Trigonal ZrRuSiN from first principles

This crystal was derived from ZrNbSiN (R3m; itself made from ZrTaCN by substitution) by replacing Nb by V, then replacing V by Ru.

How was it computed?
The DFT code relaxed the cell in LDA, with the DFT code's soft PAW datasets, plane waves to 420 eV, Gaussian smearing of 0.1 eV. A copy was also relaxed with the machine-learned potential PET-OMat-S and r2SCAN.

Computing times, on virtual CPUs of a shared Intel Xeon (Granite Rapids) server
Method | k-points | One run
LDA | 13×13×13 | 2.1 min on 1 CPU
r2SCAN | 13×13×13 | 2.7 min on 1 CPU
PET-OMat-S | n/a | under 1 s on 1 CPU
One run is the wall time to compute the 4-atom cell from scratch, at fixed geometry with those k-points, plus any analysis of its bands, orbitals and charges, which differs between methods.

The cell's proportions changed by 35% as it relaxed. A machine-learned potential finds that this structure, once disturbed, distorts and gains at least 217 meV per atom. The density of states is a broadened average over interpolated bands, and can be 20% or more from the value at the Fermi level itself. The Fermi velocity is from interpolated bands, which at times puts it 10 to 20% too low.

What does the calculation predict?
Property | LDA | PET-OMat-S | r2SCAN
Formation energy (eV/atom) | −0.602 | −0.467 | −0.534
Volume per atom (Å³) | 13.67 | 14.78 | 14.44
Bulk modulus (GPa) | n/a | 124 | n/a
Density of states at E_F (states/eV per atom) | 0.80 | n/a | 0.60
Highest phonon at Γ (cm⁻¹) | 451 | 507 | n/a
Mean Fermi velocity (10⁵ m/s) | 2.2 | n/a | 2.9

It has no band gap in LDA.

What is known of its stability?
At 0 K, LDA finds no imaginary vibration at the zone centre, though PET-OMat-S finds it unstable, with imaginary vibration in a supercell of 16 atoms (down to 90i cm⁻¹).

Where are the atoms?
The crystal is trigonal, R3m (No. 160, hexagonal axes), with a = 3.463 Å, c = 15.797 Å. Its sites are N 3a (0, 0, 0.5081); Si 3a (0, 0, 0.0163); Zr 3a (0, 0, 0.2215); Ru 3a (0, 0, 0.7541).